Relaxed structures: CrF3

In CrF3, every Cr atom was replaced by Ti, V, Ga or In. Each began in the structure of CrF3, and the atoms and the lattice relaxed within its symmetry.

VF3 (R-3c), spin-polarized, relaxed in PBEsol (VASP):
{"group": "R-3c", "cell": {"a": 5.096, "c": 13.407}, "sites": [["F", "18e", 0, 0.3942, 0.25], ["V", "6b", 0, 0, 0]]}

GaF3 (R-3c), held on the lattice of CrF3, relaxed in PBEsol (VASP):
{"group": "R-3c", "cell": {"a": 4.909, "c": 13.221}, "sites": [["F", "18e", 0, 0.3731, 0.75], ["Ga", "6b", 0, 0, 0]]}
